Relaxed structures: In3GaPSb3

In In3GaPSb3, one P atom in 4 was replaced by Si, Se or Te. All runs used one cell of 32 atoms, in which the atoms and the lattice relaxed.

Si substituting for P in In3GaPSb3 (R3m), 1 in 4, relaxed in r2SCAN:
{"group": "R3m", "cell": {"a": 8.86, "c": 44.038}, "sites": [["Ga", "3a", 0, 0, 0.2513], ["Ga", "9b", 0.0019, 0.5009, 0.2522], ["In", "3a", 0, 0, 0.0028], ["In", "3a", 0, 0, 0.4995], ["In", "3a", 0, 0, 0.7437], ["In", "9b", 0.0016, 0.5008, 0.7436], ["In", "9b", 0.1669, 0.3338, 0.8333], ["In", "9b", 0.1689, 0.3378, 0.3366], ["P", "9b", 0.1674, 0.3348, 0.019], ["Sb", "3a", 0, 0, 0.1913], ["Sb", "3a", 0, 0, 0.4356], ["Sb", "3a", 0, 0, 0.9377], ["Sb", "9b", 0.0004, 0.5002, 0.1916], ["Sb", "9b", 0.0005, 0.5003, 0.4364], ["Sb", "9b", 0.0028, 0.5014, 0.938], ["Si", "3a", 0, 0, 0.6859]]}

Si substituting for P in In3GaPSb3 (R3m), 1 in 4, relaxed in PBEsol:
{"group": "R3m", "cell": {"a": 8.812, "c": 43.829}, "sites": [["Ga", "3a", 0, 0, 0.2514], ["Ga", "9b", 0.002, 0.501, 0.2523], ["In", "3a", 0, 0, 0.0029], ["In", "3a", 0, 0, 0.4994], ["In", "3a", 0, 0, 0.7436], ["In", "9b", 0.0019, 0.5009, 0.7435], ["In", "9b", 0.1669, 0.3337, 0.8332], ["In", "9b", 0.1685, 0.3371, 0.3367], ["P", "9b", 0.1674, 0.3349, 0.0189], ["Sb", "3a", 0, 0, 0.1914], ["Sb", "3a", 0, 0, 0.4355], ["Sb", "3a", 0, 0, 0.9377], ["Sb", "9b", 0.0005, 0.5003, 0.1917], ["Sb", "9b", 0.0008, 0.5004, 0.4364], ["Sb", "9b", 0.003, 0.5015, 0.9381], ["Si", "3a", 0, 0, 0.6857]]}

Se substituting for P in In3GaPSb3 (R3m), 1 in 4, relaxed in r2SCAN:
{"group": "R3m", "cell": {"a": 8.982, "c": 43.623}, "sites": [["Ga", "3a", 0, 0, 0.2516], ["Ga", "9b", 0.167, 0.334, 0.5852], ["In", "3a", 0, 0, 0.0024], ["In", "3a", 0, 0, 0.5008], ["In", "3a", 0, 0, 0.7482], ["In", "9b", 0.0181, 0.509, 0.0023], ["In", "9b", 0.1667, 0.3335, 0.8338], ["In", "9b", 0.168, 0.3361, 0.0781], ["P", "9b", 0.0014, 0.5007, 0.6862], ["Sb", "3a", 0, 0, 0.1906], ["Sb", "3a", 0, 0, 0.436], ["Sb", "3a", 0, 0, 0.9371], ["Sb", "9b", 0.1667, 0.3334, 0.2703], ["Sb", "9b", 0.1669, 0.3337, 0.5241], ["Sb", "9b", 0.1688, 0.3375, 0.7689], ["Se", "3a", 0, 0, 0.6862]]}

Se substituting for P in In3GaPSb3 (R3m), 1 in 4, relaxed in PBEsol:
{"group": "R3m", "cell": {"a": 8.93, "c": 43.433}, "sites": [["Ga", "3a", 0, 0, 0.7482], ["Ga", "9b", 0.001, 0.5005, 0.748], ["In", "3a", 0, 0, 0.2519], ["In", "3a", 0, 0, 0.4991], ["In", "3a", 0, 0, 0.9975], ["In", "9b", 0.0002, 0.5001, 0.4996], ["In", "9b", 0.0031, 0.5015, 0.2552], ["In", "9b", 0.1758, 0.3516, 0.3312], ["P", "9b", 0.1674, 0.3349, 0.6472], ["Sb", "3a", 0, 0, 0.0627], ["Sb", "3a", 0, 0, 0.5638], ["Sb", "3a", 0, 0, 0.8093], ["Sb", "9b", 0.0002, 0.5001, 0.063], ["Sb", "9b", 0.0006, 0.5003, 0.8091], ["Sb", "9b", 0.0045, 0.5022, 0.5644], ["Se", "3a", 0, 0, 0.314]]}

Te substituting for P in In3GaPSb3 (R3m), 1 in 4, relaxed in r2SCAN:
{"group": "R3m", "cell": {"a": 9.012, "c": 43.86}, "sites": [["Ga", "3a", 0, 0, 0.2508], ["Ga", "9b", 0.1679, 0.3358, 0.5851], ["In", "3a", 0, 0, 0.0028], ["In", "3a", 0, 0, 0.5011], ["In", "3a", 0, 0, 0.7517], ["In", "9b", 0.0336, 0.5168, 0.0008], ["In", "9b", 0.1669, 0.3339, 0.8341], ["In", "9b", 0.1689, 0.3378, 0.0782], ["P", "9b", 0.0012, 0.5006, 0.6863], ["Sb", "3a", 0, 0, 0.1905], ["Sb", "3a", 0, 0, 0.4364], ["Sb", "3a", 0, 0, 0.9375], ["Sb", "9b", 0.0013, 0.5006, 0.9363], ["Sb", "9b", 0.1669, 0.3338, 0.5241], ["Sb", "9b", 0.1706, 0.3412, 0.7695], ["Te", "3a", 0, 0, 0.6859]]}

Te substituting for P in In3GaPSb3 (R3m), 1 in 4, relaxed in PBEsol:
{"group": "R3m", "cell": {"a": 8.959, "c": 43.645}, "sites": [["Ga", "3a", 0, 0, 0.2509], ["Ga", "9b", 0.1678, 0.3356, 0.5852], ["In", "3a", 0, 0, 0.0027], ["In", "3a", 0, 0, 0.5012], ["In", "3a", 0, 0, 0.7516], ["In", "9b", 0.0331, 0.5166, 0.0008], ["In", "9b", 0.167, 0.3339, 0.834], ["In", "9b", 0.169, 0.3381, 0.0781], ["P", "9b", 0.0017, 0.5009, 0.6863], ["Sb", "3a", 0, 0, 0.1906], ["Sb", "3a", 0, 0, 0.4365], ["Sb", "3a", 0, 0, 0.9375], ["Sb", "9b", 0.0012, 0.5006, 0.9363], ["Sb", "9b", 0.167, 0.334, 0.5242], ["Sb", "9b", 0.1708, 0.3416, 0.7695], ["Te", "3a", 0, 0, 0.6859]]}
